Relaxed structures: CaMnFeP2

Films of CaMnFeP2 with (100) faces were cut to different thicknesses. Each has the bulk's composition, and bare surfaces. The in-plane lattice was held at the bulk's, and all atoms relaxed.

CaMnFeP2 (I-4m2), relaxed in PBEsol (GPAW):
{"group": "I-4m2", "cell": {"a": 3.836, "c": 9.671}, "sites": [["Ca", "2b", 0, 0, 0.5], ["Fe", "2d", 0, 0.5, 0.75], ["Mn", "2c", 0, 0.5, 0.25], ["P", "4e", 0, 0, 0.1383]]}

The (100) surface of CaMnFeP2 (I-4m2), 3.8 Å film, relaxed in PBEsol (GPAW) (doubtful):
10
Lattice="9.6716 0 0 0 3.8362 0 0 0 14.9115" pbc="T T F"
P 5.991 1.918 6.276
P 3.592 1.918 6.418
Ca 0.08 1.918 6.504
Mn 7.121 0 6.7
Fe 2.559 0 6.943
Fe 7.395 1.918 7.968
Mn 2.285 1.918 8.211
Ca 4.916 0 8.407
P 8.428 0 8.493
P 1.155 0 8.635

The (100) surface of CaMnFeP2 (I-4m2), 5.7 Å film, relaxed in PBEsol (GPAW) (doubtful):
15
Lattice="9.6716 0 0 0 3.8362 0 0 0 16.8229" pbc="T T F"
Ca 0.061 1.918 6.317
P 3.399 1.918 6.461
P 6.214 1.918 6.48
Mn 7.227 0 6.631
Fe 2.473 0 6.715
P 1.164 0 8.411
Ca 4.844 0 8.411
P 8.454 0 8.411
Mn 2.327 1.918 8.411
Fe 7.329 1.918 8.411
Fe 2.473 0 10.108
Mn 7.227 0 10.192
P 6.214 1.918 10.342
P 3.399 1.918 10.362
Ca 0.061 1.918 10.506

The (100) surface of CaMnFeP2 (I-4m2), 7.6 Å film, relaxed in PBEsol (GPAW) (doubtful):
20
Lattice="9.6716 0 0 0 3.8362 0 0 0 18.7344" pbc="T T F"
Ca 0.037 1.918 6.35
P 3.279 1.918 6.441
P 6.347 1.918 6.42
Mn 7.309 0 6.626
Fe 2.373 0 6.687
Ca 4.831 0 8.18
Mn 2.348 1.918 8.445
Fe 7.328 1.918 8.411
P 1.232 0 8.515
P 8.439 0 8.478
P 6.067 1.918 10.22
Fe 2.492 0 10.323
Mn 7.184 0 10.289
P 3.603 1.918 10.256
Ca 9.667 1.918 10.554
Fe 7.209 1.918 12.047
Mn 2.473 1.918 12.108
P 1.511 0 12.314
P 8.115 0 12.294
Ca 4.872 0 12.385
